Relaxed structures: Ga3B3N5As

Biaxial strain was applied to Ga3B3N5As in the (0001) plane. Positive strain is tensile. Indices refer to the conventional cell of the ordered crystal (P3m1). The atoms and the rest of the lattice relaxed, so that the only stress is the imposed one.

Ga3B3N5As (P3m1), unstable to distortion according to a learned potential, relaxed in r2SCAN+rVV10 (VASP):
{"group": "P3m1", "cell": {"a": 2.807, "c": 17.67}, "sites": [["As", "1a", 0, 0, 0.2658], ["B", "1a", 0, 0, 0.9302], ["B", "1c", "2/3", "1/3", 0.539], ["B", "1c", "2/3", "1/3", 0.8119], ["Ga", "1a", 0, 0, 0.404], ["Ga", "1a", 0, 0, 0.6778], ["Ga", "1c", "2/3", "1/3", 0.071], ["N", "1a", 0, 0, 0.5687], ["N", "1a", 0, 0, 0.8424], ["N", "1c", "2/3", "1/3", 0.4537], ["N", "1c", "2/3", "1/3", 0.7266], ["N", "1c", "2/3", "1/3", 0.959]]}

Ga3B3N5As (P3m1), -0.75% biaxial strain in the (0001) plane, relaxed in r2SCAN+rVV10 (VASP):
{"group": "P3m1", "cell": {"a": 2.786, "c": 17.693}, "sites": [["As", "1a", 0, 0, 0.2655], ["B", "1a", 0, 0, 0.9304], ["B", "1c", "2/3", "1/3", 0.5389], ["B", "1c", "2/3", "1/3", 0.8122], ["Ga", "1a", 0, 0, 0.4034], ["Ga", "1a", 0, 0, 0.6775], ["Ga", "1c", "2/3", "1/3", 0.0711], ["N", "1a", 0, 0, 0.5686], ["N", "1a", 0, 0, 0.8426], ["N", "1c", "2/3", "1/3", 0.4538], ["N", "1c", "2/3", "1/3", 0.727], ["N", "1c", "2/3", "1/3", 0.9591]]}

Ga3B3N5As (P3m1), -0.75% biaxial strain in the (0001) plane, relaxed in rev-vdW-DF2 (VASP):
{"group": "P3m1", "cell": {"a": 2.795, "c": 17.766}, "sites": [["As", "1a", 0, 0, 0.2643], ["B", "1a", 0, 0, 0.9306], ["B", "1c", "2/3", "1/3", 0.5389], ["B", "1c", "2/3", "1/3", 0.8126], ["Ga", "1a", 0, 0, 0.403], ["Ga", "1a", 0, 0, 0.6774], ["Ga", "1c", "2/3", "1/3", 0.0718], ["N", "1a", 0, 0, 0.5685], ["N", "1a", 0, 0, 0.8426], ["N", "1c", "2/3", "1/3", 0.4541], ["N", "1c", "2/3", "1/3", 0.7273], ["N", "1c", "2/3", "1/3", 0.9588]]}

Ga3B3N5As (P3m1), +0.75% biaxial strain in the (0001) plane, relaxed in r2SCAN+rVV10 (VASP):
{"group": "P3m1", "cell": {"a": 2.828, "c": 17.71}, "sites": [["As", "1a", 0, 0, 0.2676], ["B", "1a", 0, 0, 0.929], ["B", "1c", "2/3", "1/3", 0.5397], ["B", "1c", "2/3", "1/3", 0.8111], ["Ga", "1a", 0, 0, 0.4056], ["Ga", "1a", 0, 0, 0.6782], ["Ga", "1c", "2/3", "1/3", 0.0694], ["N", "1a", 0, 0, 0.5693], ["N", "1a", 0, 0, 0.8416], ["N", "1c", "2/3", "1/3", 0.4546], ["N", "1c", "2/3", "1/3", 0.7262], ["N", "1c", "2/3", "1/3", 0.9578]]}

Ga3B3N5As (P3m1), +0.75% biaxial strain in the (0001) plane, relaxed in rev-vdW-DF2 (VASP):
{"group": "P3m1", "cell": {"a": 2.837, "c": 17.72}, "sites": [["As", "1a", 0, 0, 0.2651], ["B", "1a", 0, 0, 0.9301], ["B", "1c", "2/3", "1/3", 0.5391], ["B", "1c", "2/3", "1/3", 0.812], ["Ga", "1a", 0, 0, 0.4042], ["Ga", "1a", 0, 0, 0.678], ["Ga", "1c", "2/3", "1/3", 0.0714], ["N", "1a", 0, 0, 0.5687], ["N", "1a", 0, 0, 0.8423], ["N", "1c", "2/3", "1/3", 0.4539], ["N", "1c", "2/3", "1/3", 0.7267], ["N", "1c", "2/3", "1/3", 0.9585]]}

Ga3B3N5As (P3m1), +1.5% biaxial strain in the (0001) plane, relaxed in r2SCAN+rVV10 (VASP):
{"group": "P3m1", "cell": {"a": 2.849, "c": 17.692}, "sites": [["As", "1a", 0, 0, 0.2679], ["B", "1a", 0, 0, 0.9287], ["B", "1c", "2/3", "1/3", 0.5398], ["B", "1c", "2/3", "1/3", 0.8108], ["Ga", "1a", 0, 0, 0.4062], ["Ga", "1a", 0, 0, 0.6785], ["Ga", "1c", "2/3", "1/3", 0.0692], ["N", "1a", 0, 0, 0.5695], ["N", "1a", 0, 0, 0.8414], ["N", "1c", "2/3", "1/3", 0.4546], ["N", "1c", "2/3", "1/3", 0.7258], ["N", "1c", "2/3", "1/3", 0.9576]]}

Ga3B3N5As (P3m1), +1.5% biaxial strain in the (0001) plane, relaxed in rev-vdW-DF2 (VASP):
{"group": "P3m1", "cell": {"a": 2.858, "c": 17.706}, "sites": [["As", "1a", 0, 0, 0.2656], ["B", "1a", 0, 0, 0.9297], ["B", "1c", "2/3", "1/3", 0.5393], ["B", "1c", "2/3", "1/3", 0.8116], ["Ga", "1a", 0, 0, 0.4049], ["Ga", "1a", 0, 0, 0.6784], ["Ga", "1c", "2/3", "1/3", 0.0711], ["N", "1a", 0, 0, 0.5689], ["N", "1a", 0, 0, 0.842], ["N", "1c", "2/3", "1/3", 0.454], ["N", "1c", "2/3", "1/3", 0.7263], ["N", "1c", "2/3", "1/3", 0.9583]]}

Ga3B3N5As (P3m1), +1.5% biaxial strain in the (0001) plane, other dimensions held, relaxed in r2SCAN+rVV10 (VASP):
{"group": "P3m1", "cell": {"a": 2.849, "c": 17.731}, "sites": [["As", "1a", 0, 0, 0.2687], ["B", "1a", 0, 0, 0.9283], ["B", "1c", "2/3", "1/3", 0.54], ["B", "1c", "2/3", "1/3", 0.8106], ["Ga", "1a", 0, 0, 0.4067], ["Ga", "1a", 0, 0, 0.6785], ["Ga", "1c", "2/3", "1/3", 0.0686], ["N", "1a", 0, 0, 0.5696], ["N", "1a", 0, 0, 0.8412], ["N", "1c", "2/3", "1/3", 0.455], ["N", "1c", "2/3", "1/3", 0.7257], ["N", "1c", "2/3", "1/3", 0.9572]]}

Ga3B3N5As (P3m1), +1.5% biaxial strain in the (0001) plane, other dimensions held, relaxed in rev-vdW-DF2 (VASP):
{"group": "P3m1", "cell": {"a": 2.858, "c": 17.732}, "sites": [["As", "1a", 0, 0, 0.2661], ["B", "1a", 0, 0, 0.9294], ["B", "1c", "2/3", "1/3", 0.5394], ["B", "1c", "2/3", "1/3", 0.8114], ["Ga", "1a", 0, 0, 0.4053], ["Ga", "1a", 0, 0, 0.6784], ["Ga", "1c", "2/3", "1/3", 0.0707], ["N", "1a", 0, 0, 0.569], ["N", "1a", 0, 0, 0.8419], ["N", "1c", "2/3", "1/3", 0.4542], ["N", "1c", "2/3", "1/3", 0.7263], ["N", "1c", "2/3", "1/3", 0.9579]]}
